Computed properties of Sr3Si2SnGe (Imm2)

This crystal was built from Sr3Al2SnGe (Imm2) by replacing Al by Si.

Structure relaxed by r2SCAN in the program VASP. Relaxed separately: PBEsol (VASP) and the machine-learned potential PET-OMat-S.

Computing times, on virtual CPUs of a shared Intel Xeon server
Method | k-points | One run
r2SCAN (VASP) | 9×9×9 | 3.2 min on 16 CPUs
PBEsol (VASP) | 9×9×9 | 1.9 min on 8 CPUs
PET-OMat-S | n/a | under 1 s on 1 CPU
One run is the wall time to compute the 7-atom cell from scratch, at fixed geometry with those k-points, plus any analysis of its bands, orbitals and charges, which differs between methods.

A machine-learned potential finds that this structure, once disturbed, distorts and gains at least 8 meV per atom. The density of states is a broadened average over interpolated bands, and can be 20% or more from the value at the Fermi level itself.

The crystal is orthorhombic (Imm2). Its primitive cell in POSCAR format:
Sr3Si2SnGe
1.0
-4.2582 0 0
0 4.8551 0
2.1291 -2.4275 -9.4926
Si Ge Sr Sn
2 1 3 1
Direct
0.886 0.386 0.772
0.7599 0.2599 0.5198
0.4574 0.4574 0.9147
0.9972 0.9972 0.9944
0.6352 0.6352 0.2704
0.3217 0.8217 0.6435
0.1767 0.1767 0.3535

Property | Method and value
Formation energy (eV/atom) | r2SCAN gives −0.545, PBEsol gives −0.522, PET-OMat-S gives −0.466
Volume per atom (Å³) | r2SCAN gives 28.04, PBEsol gives 27.14, PET-OMat-S gives 28.66
Density of states at E_F (states/eV per atom) | r2SCAN gives 0.51, PBEsol gives 0.59

It has no band gap in r2SCAN.

At 0 K, PET-OMat-S finds it unstable, with imaginary vibration at the zone centre (down to 49i cm⁻¹).